Relaxed structures: HfO2

Films of HfO2 with (110) faces were cut to different thicknesses. Each has the bulk's composition, and bare surfaces. The in-plane lattice was held at the bulk's, and all atoms relaxed.

The (110) surface of HfO2 (I41/amd), 4.2 Å film, relaxed in r2SCAN (VASP):
9
Lattice="5.9453 -0.0014 0 -2.662 4.9578 0 0 0 15.809" pbc="T T F"
O 4.626 1.047 6.452
O -1.343 3.909 6.452
Hf 2.973 -0.001 6.634
O 2.527 1.357 7.905
Hf -1.331 2.479 7.905
O 0.756 3.6 7.905
Hf 1.642 2.478 9.175
O -0.145 1.679 9.357
O 3.428 3.277 9.357

The (110) surface of HfO2 (I41/amd), 5.6 Å film, relaxed in r2SCAN (VASP):
12
Lattice="5.9453 -0.0014 0 -2.662 4.9578 0 0 0 17.2135" pbc="T T F"
O 4.583 0.988 6.329
O -1.299 3.968 6.329
Hf 2.973 -0.001 6.849
Hf -1.331 2.479 7.635
O 2.668 1.482 8.043
O 0.615 3.474 8.043
O -0.304 1.483 9.171
O 3.588 3.473 9.171
Hf 1.642 2.478 9.579
Hf 0 0 10.364
O 1.61 0.989 10.885
O 1.673 3.968 10.885

The (110) surface of HfO2 (I41/amd), 7.0 Å film, relaxed in r2SCAN (VASP):
15
Lattice="5.9453 -0.0014 0 -2.662 4.9578 0 0 0 18.618" pbc="T T F"
O 4.643 1.01 6.398
O -1.36 3.946 6.398
Hf 2.973 -0.001 6.7
Hf -1.331 2.479 7.768
O 2.657 1.467 7.898
O 0.627 3.489 7.898
O -0.213 1.483 9.309
Hf 1.642 2.478 9.309
O 3.496 3.474 9.309
O 1.924 1.074 10.72
O 1.36 3.883 10.72
Hf 0 0 10.85
Hf 2.973 -0.001 11.918
O 4.738 0.833 12.22
O -1.455 4.123 12.22

The (110) surface of HfO2 (I41/amd), 8.4 Å film, relaxed in r2SCAN (VASP):
18
Lattice="5.9453 -0.0014 0 -2.662 4.9578 0 0 0 20.0225" pbc="T T F"
O 4.615 1.006 6.359
O -1.332 3.95 6.359
Hf 2.973 -0.001 6.769
Hf -1.331 2.479 7.698
O 2.658 1.47 7.966
O 0.626 3.486 7.966
O -0.215 1.481 9.219
O 3.498 3.475 9.219
Hf 1.642 2.478 9.445
Hf 0 0 10.578
O 1.856 0.997 10.804
O 1.427 3.96 10.804
O 4.929 1.007 12.056
O -1.646 3.95 12.056
Hf 2.973 -0.001 12.325
Hf -1.331 2.479 13.254
O 2.972 1.471 13.663
O 0.312 3.486 13.663

The (110) surface of HfO2 (I41/amd), 8.4 Å film, relaxed in PBEsol (VASP):
18
Lattice="5.9378 -0.0002 0 -2.6577 4.9498 0 0 0 20.0225" pbc="T T F"
O 4.612 1.005 6.361
O -1.331 3.944 6.361
Hf 2.969 0 6.776
Hf -1.329 2.475 7.699
O 2.658 1.47 7.973
O 0.622 3.48 7.973
O -0.211 1.481 9.216
O 3.492 3.469 9.216
Hf 1.64 2.475 9.45
Hf 0 0 10.573
O 1.852 0.994 10.806
O 1.429 3.955 10.806
O 4.92 1.005 12.05
O -1.64 3.945 12.05
Hf 2.969 0 12.323
Hf -1.329 2.475 13.247
O 2.966 1.469 13.662
O 0.314 3.48 13.662
